Relaxed structures: TiSiO4

In TiSiO4, every Ti atom was replaced by Ge, Zr or Hf. Each began in the structure of TiSiO4, and the atoms and the lattice relaxed within its symmetry.

GeSiO4 (C2), relaxed in PBE (Quantum ESPRESSO):
{"group": "C2", "cell": {"a": 5.166, "b": 8.791, "c": 8.526, "beta": 92.88}, "sites": [["Ge", "4c", 0.0308, 0.3326, 0.3081], ["O", "2a", 0, 0.7238, 0], ["O", "2b", 0, 0.4004, 0.5], ["O", "4c", 0.0548, 0.4868, 0.8151], ["O", "4c", 0.1476, 0.7736, 0.709], ["O", "4c", 0.1717, 0.1787, 0.7468], ["Si", "4c", 0.0281, 0.6662, 0.1819]]}

HfSiO4 (C2), held on the lattice of TiSiO4, relaxed in PBE (Quantum ESPRESSO):
{"group": "C2", "cell": {"a": 5.627, "b": 9.745, "c": 9.139, "beta": 90.01}, "sites": [["Hf", "4c", 0.0682, 0.3304, 0.2926], ["O", "2a", 0, 0.7092, 0], ["O", "2b", 0, 0.3488, 0.5], ["O", "4c", 0.0248, 0.5064, 0.1973], ["O", "4c", 0.1081, 0.7596, 0.7261], ["O", "4c", 0.1576, 0.2055, 0.7978], ["Si", "4c", 0.0653, 0.6691, 0.1682]]}
